Relaxed structures: Ni2Ag3

In Ni2Ag3, every Ni atom was replaced by Ir or Au. Each began in the structure of Ni2Ag3, and the atoms and the lattice relaxed within its symmetry.

Ni2Ag3 (R-3m), spin-polarized, relaxed in HSE12s (doubtful):
{"group": "R-3m", "cell": {"a": 2.831, "c": 34.479}, "sites": [["Ag", "3a", 0, 0, 0], ["Ag", "6c", 0, 0, 0.2029], ["Ni", "6c", 0, 0, 0.3987]]}

Ir2Ag3 (R-3m), relaxed in r2SCAN+rVV10:
{"group": "R-3m", "cell": {"a": 2.745, "c": 35.68}, "sites": [["Ag", "3a", 0, 0, 0], ["Ag", "6c", 0, 0, 0.2004], ["Ir", "6c", 0, 0, 0.3997]]}

Ir2Ag3 (R-3m), relaxed in HSE06:
{"group": "R-3m", "cell": {"a": 2.748, "c": 36.027}, "sites": [["Ag", "3a", 0, 0, 0], ["Ag", "6c", 0, 0, 0.2008], ["Ir", "6c", 0, 0, 0.3997]]}

Ir2Ag3 (R-3m), relaxed in HSE12s:
{"group": "R-3m", "cell": {"a": 2.747, "c": 36.003}, "sites": [["Ag", "3a", 0, 0, 0], ["Ag", "6c", 0, 0, 0.2009], ["Ir", "6c", 0, 0, 0.3996]]}

Au2Ag3 (R-3m), relaxed in HSE12s:
{"group": "R-3m", "cell": {"a": 2.936, "c": 35.575}, "sites": [["Ag", "3a", 0, 0, 0], ["Ag", "6c", 0, 0, 0.1999], ["Au", "6c", 0, 0, 0.3998]]}

Au2Ag3 (R-3m), held on the lattice of Ni2Ag3, relaxed in r2SCAN:
{"group": "R-3m", "cell": {"a": 2.76, "c": 33.388}, "sites": [["Ag", "3a", 0, 0, 0], ["Ag", "6c", 0, 0, 0.1993], ["Au", "6c", 0, 0, 0.4002]]}

Au2Ag3 (R-3m), held on the lattice of Ni2Ag3, relaxed in PBEsol:
{"group": "R-3m", "cell": {"a": 2.731, "c": 32.909}, "sites": [["Ag", "3a", 0, 0, 0], ["Ag", "6c", 0, 0, 0.1993], ["Au", "6c", 0, 0, 0.4003]]}

Au2Ag3 (R-3m), held on the lattice of Ni2Ag3, relaxed in r2SCAN+rVV10:
{"group": "R-3m", "cell": {"a": 2.747, "c": 33.21}, "sites": [["Ag", "3a", 0, 0, 0], ["Ag", "6c", 0, 0, 0.1993], ["Au", "6c", 0, 0, 0.4002]]}

Au2Ag3 (R-3m), held on the lattice of Ni2Ag3, relaxed in HSE06:
{"group": "R-3m", "cell": {"a": 2.801, "c": 34.097}, "sites": [["Ag", "3a", 0, 0, 0], ["Ag", "6c", 0, 0, 0.1995], ["Au", "6c", 0, 0, 0.4001]]}

Au2Ag3 (R-3m), held on the lattice of Ni2Ag3, relaxed in HSE12s:
{"group": "R-3m", "cell": {"a": 2.831, "c": 34.479}, "sites": [["Ag", "3a", 0, 0, 0], ["Ag", "6c", 0, 0, 0.1996], ["Au", "6c", 0, 0, 0.4001]]}
